Orthorhombic Cu2CdSiTe2S2 from first principles

This crystal was derived from Cu2CdSiS4 (I-42m) by replacing 50% of the S by Te in an ordered pattern.

How was it computed?
The geometry is from HSE06 (our DFT code, 420 eV cutoff) under symmetry constraints. Values from r2SCAN (our DFT code) and the machine-learned potential MACE-MPA-0+D3(BJ) follow a separate relaxation.

Computing times, on virtual CPUs of a shared Intel Xeon server
Method | k-points | One run
HSE06 (our DFT code) | 3×3×3 | 2.9 min on 1 CPU
r2SCAN (our DFT code) | 7×7×7 | 3.1 min on 2 CPUs
SCAN (VASP) | 7×7×7 | not given
TASK (GPAW) | 7×7×7 | not given
DD-r2SCANH (our DFT code) | 4×4×4 | 3.1 min on 2 CPUs
MACE-MPA-0+D3(BJ) | n/a | under 1 s on 1 CPU
One run is the wall time to compute the 8-atom cell from scratch, at fixed geometry with those k-points, plus any analysis of its bands, orbitals and charges, which differs between methods. One run of DD-r2SCANH (our DFT code) leaves out the run for its permittivity. Semilocal runs correct the energies, forces and stresses of HSE06 (our DFT code) for a coarse k-mesh, and a single run's time leaves them out.

Spin-orbit coupling is left out of the properties listed below, though the crystal holds Te. The formation energy's elemental references include the S8 molecule. The HSE06 k-mesh is coarse, which can put its gap about 0.05 eV off.

Where are the atoms?
The crystal is orthorhombic (Fmm2). Its primitive cell in extended XYZ format, in Å:
8
Lattice="-2.8917 2.8917 5.5495 2.8917 -2.8917 5.5495 2.9468 2.9468 -5.5495" pbc="T T T"
Si 0 0 5.359
S 1.238 -1.238 4.084
S -1.238 1.238 4.084
Te 1.597 1.597 1.421
Te 1.35 1.35 6.97
Cu 2.919 0.028 3.008
Cu 0.028 2.919 3.008
Cd 0 0 10.912

What does the calculation predict?
Property | HSE06 | r2SCAN | MACE-MPA-0+D3(BJ)
Band gap (eV) | 1.19 | 0.65 | n/a
Formation energy (eV/atom) | −0.434 | −0.390 | −0.307
Volume per atom (Å³) | 23.64 | 23.30 | 23.00
Bulk modulus (GPa) | n/a | n/a | 63

In HSE06 the gap is indirect. Local-orbital PBEsol in the program CP2K disagrees on the band gap, giving 0.20 eV. LDA in the program Quantum ESPRESSO disagrees on the band gap, giving 0.21 eV.

What is known of its stability?
At 0 K, HSE06 finds no imaginary vibration at the zone centre. Its HSE06 energy of mixing from Cu2CdSiS4 and Cu2CdSiTe4 in the I-42m structure is +54 meV/atom.